Relaxed structures: ZrFe2

In ZrFe2, one Fe atom in 16 was replaced by Mn, Co or Cu. All runs used one cell of 24 atoms, in which the atoms and the lattice relaxed.

Mn substituting for Fe in ZrFe2 (Fd-3m), 1 in 16, spin-polarized, relaxed in PBEsol (Quantum ESPRESSO):
{"group": "R-3m", "cell": {"a": 9.791, "c": 12.028}, "sites": [["Fe", "9d", 0, 0.5, 0.5], ["Fe", "18f", 0, 0.2499, 0], ["Fe", "18h", 0.0833, 0.1667, 0.667], ["Mn", "3b", 0, 0, 0.5], ["Zr", "6c", 0, 0, 0.1249], ["Zr", "18h", 0.0001, 0.5001, 0.8751]]}

Cu substituting for Fe in ZrFe2 (Fd-3m), 1 in 16, spin-polarized, relaxed in PBEsol (Quantum ESPRESSO):
{"group": "R-3m", "cell": {"a": 9.763, "c": 12.066}, "sites": [["Cu", "3b", 0, 0, 0.5], ["Fe", "9d", 0, 0.5, 0.5], ["Fe", "18f", 0, 0.2507, 0], ["Fe", "18h", 0.0835, 0.1671, 0.6697], ["Zr", "6c", 0, 0, 0.1235], ["Zr", "18h", 0.0007, 0.5004, 0.8755]]}
